FePt3Cd2 (P4/mmm)

This crystal was modelled from FePt3Zn2 (P4/mmm) by replacing Zn by Cd.

How was it computed?
We optimised the atoms and lattice with plane-wave r2SCAN in our DFT code, keeping the symmetry. For comparison we relaxed it with the hybrid HSE06 (our DFT code) and PBEsol (our DFT code).

Computing times, on virtual CPUs of a shared AMD EPYC server
Method | k-points | One run
r2SCAN (our DFT code) | 11×11×4 | 1.9 min on 1 CPU
r2SCAN (VASP) | 11×11×4 | not given
PBEsol (our DFT code) | 11×11×4 | 64 s on 1 CPU
r2SCAN (our DFT code, second run) | 11×11×4 | 84 s on 1 CPU
HSE06 (our DFT code) | 9×9×3 | 61 s on 6 CPUs
HSE12s (our DFT code) | 9×9×3 | 2.1 min on 6 CPUs
PBEsol+DMFT (w2dynamics) | 16×16×4 | not given
One run is the wall time to compute the 6-atom cell from scratch, at fixed geometry with those k-points, plus any analysis of its bands, orbitals and charges, which differs between methods. DMFT's k-points and times are for primitive cells, which can have fewer atoms, and one run covers its bands and all the iterations of its loop.

The cell's proportions changed by 47% as it relaxed. r2SCAN tends to overstate a metal's moments. HSE06 tends to make a metal's bands too wide and its moments too large, so a GGA is often nearer to measurement. Bulk FePt3Cd2 was computed with parallel spins. At its relaxed geometry under PBEsol, the lower of two antiparallel starts ends within 15 meV per magnetic atom, so the true order is left open.

Where are the atoms?
The crystal is tetragonal (P4/mmm). Its primitive cell in JSON:
{"lattice_angstrom": [[2.9271, 0.0, 0.0], [0.0, 2.9271, 0.0], [0.0, 0.0, 11.246]], "species": ["Fe", "Cd", "Cd", "Pt", "Pt", "Pt"], "fractional": [[0.0, 0.0, 0.0], [0.0, 0.0, 0.3249], [0.0, 0.0, 0.6751], [0.5, 0.5, 0.5], [0.5, 0.5, 0.1431], [0.5, 0.5, 0.8569]]}

What is known of its stability?
At 0 K, PBEsol finds no imaginary vibration at the zone centre.

What does the calculation predict?
Formation energy (eV/atom): r2SCAN gives −0.381, HSE06 gives −0.503, PBEsol gives −0.273
Spin moment per atom (μB): r2SCAN gives 0.64, HSE06 gives 0.68, PBEsol gives 0.59
Volume per atom (Å³): r2SCAN gives 16.06, HSE06 gives 16.15, PBEsol gives 15.57
Bulk modulus (GPa): HSE06 gives 163, PBEsol gives 182

It has no band gap in r2SCAN, and the states at the Fermi level are mainly Pt d and Fe d. It has none in HSE06 or HSE12s either. The machine-learned potential MACE-MPA-0 has no result, as it relaxes the parent to another structure. Dynamical mean-field theory (PBEsol+DMFT in w2dynamics; U = 6.6 eV and J = 0.82 eV on Fe d) describes the paramagnet at 600 K. Such results depend on U and J. The paramagnet is a bad metal, in which d electrons of Fe scatter too strongly to form quasiparticles, so it has no mass enhancement. It has unscreened d moments of up to 2.9 μB.